ScSeCl (Pmmn)

The starting structure is a calculated one, made by putting other elements into a structure from the Materials Project or the Crystallography Open Database and relaxing it with the learned potential PET-OMat.

How was it computed?
The geometry is from r2SCAN+D3(BJ) (our DFT code, 500 eV cutoff) under symmetry constraints. Values from the hybrid HSE06+D3 (VASP) and rVV10 (our DFT code) follow a separate relaxation.

Computing times, on virtual CPUs of a shared AMD EPYC server
Method | k-points | One run
r2SCAN+D3(BJ) (our DFT code) | 6×5×3 | 20 s on 1 CPU
r2SCAN+D3(BJ) (VASP) | 6×5×3 | not given
rVV10 (our DFT code) | 6×5×3 | 21 s on 1 CPU
MS2 (GPAW) | 6×5×3 | not given
r2SCAN+rVV10+SOC (our DFT code) | 6×5×3 | 76 s on 1 CPU
HSE06+D3 (VASP) | 4×3×2 | not given
DD-RSH-CAM (VASP) | 4×3×2 | not given
One run is the wall time to compute the 6-atom cell from scratch, at fixed geometry with those k-points, plus any analysis of its bands, orbitals and charges, which differs between methods. One run of DD-RSH-CAM (VASP) leaves out the run for its permittivity. Semilocal runs correct the energies, forces and stresses of HSE06+D3 (VASP) for a coarse k-mesh, and a single run's time leaves them out.

HSE06+D3 (VASP): In tests on layered crystals, this functional mostly had a layer's own lattice within 1%, but put the layers 2 to 3% too far apart. The HSE06+D3 k-mesh is coarse, which can put its gap about 0.05 eV off.

What does the calculation predict?
Property | Method and value
Band gap (eV) | r2SCAN+D3(BJ) gives 1.69, HSE06+D3 gives 2.37, rVV10 gives 1.26
Formation energy (eV/atom) | r2SCAN+D3(BJ) gives −2.210, rVV10 gives −1.974
Volume per atom (Å³) | r2SCAN+D3(BJ) gives 24.62, HSE06+D3 gives 25.37, rVV10 gives 25.05
Bulk modulus (GPa) | rVV10 gives 32
Harmonic-mean electron mass (m_e) | r2SCAN+D3(BJ) gives 1.976
Shear modulus (GPa) | rVV10 gives 17

In r2SCAN+D3(BJ) the gap is indirect; the valence edge is mainly Se p; the conduction edge is mainly Sc d. Local-orbital LDA in the program CP2K disagrees on the harmonic-mean electron mass, giving 1.064 m_e. LDA in the program GPAW disagrees on the harmonic-mean electron mass, giving 1.129 m_e.

What is known of its stability?
At 0 K, r2SCAN+D3(BJ) finds no imaginary vibration at the zone centre.

Where are the atoms?
{"space_group": "Pmmn (No. 59, origin choice 1)", "abc_angstrom": [3.741, 5.343, 7.391], "angles": [90, 90, 90], "sites": [["Cl", "2b", 0.5, 0, 0.3697], ["Sc", "2a", 0, 0, 0.1446], ["Se", "2b", 0, 0.5, 0.1178]]}

Sc has 2 Cl at 2.50 and 4 Se at 2.68 to 2.69 Å.